Relaxed structures: RbKS3

In RbKS3, every S atom was replaced by Se or Te. Each began in the structure of RbKS3, and the atoms and the lattice relaxed within its symmetry.

RbKSe3 (Cmc21), relaxed in PBEsol (VASP):
{"group": "Cmc2_1", "cell": {"a": 7.608, "b": 10.607, "c": 7.602}, "sites": [["K", "4a", 0, 0.0949, 0.3796], ["Rb", "4a", 0, 0.4212, 0.163], ["Se", "4a", 0, 0.2114, 0.8217], ["Se", "8b", 0.2456, 0.1677, 0.0132]]}

RbKTe3 (Cmc21), relaxed in PBEsol (VASP):
{"group": "Cmc2_1", "cell": {"a": 8.341, "b": 11.21, "c": 8.063}, "sites": [["K", "4a", 0, 0.0913, 0.3781], ["Rb", "4a", 0, 0.4154, 0.1685], ["Te", "4a", 0, 0.2226, 0.7977], ["Te", "8b", 0.2466, 0.3359, 0.5232]]}

RbKSe3 (Cmc21), held on the lattice of RbKS3, relaxed in r2SCAN (VASP):
{"group": "Cmc2_1", "cell": {"a": 7.517, "b": 10.026, "c": 7.634}, "sites": [["K", "4a", 0, 0.0973, 0.3777], ["Rb", "4a", 0, 0.427, 0.1702], ["Se", "4a", 0, 0.2158, 0.8204], ["Se", "8b", 0.2416, 0.1651, 0.0112]]}

RbKSe3 (Cmc21), held on the lattice of RbKS3, relaxed in PBEsol (VASP):
{"group": "Cmc2_1", "cell": {"a": 7.365, "b": 10.005, "c": 7.477}, "sites": [["K", "4a", 0, 0.0917, 0.3758], ["Rb", "4a", 0, 0.4257, 0.1706], ["Se", "4a", 0, 0.2197, 0.814], ["Se", "8b", 0.2478, 0.1697, 0.0151]]}
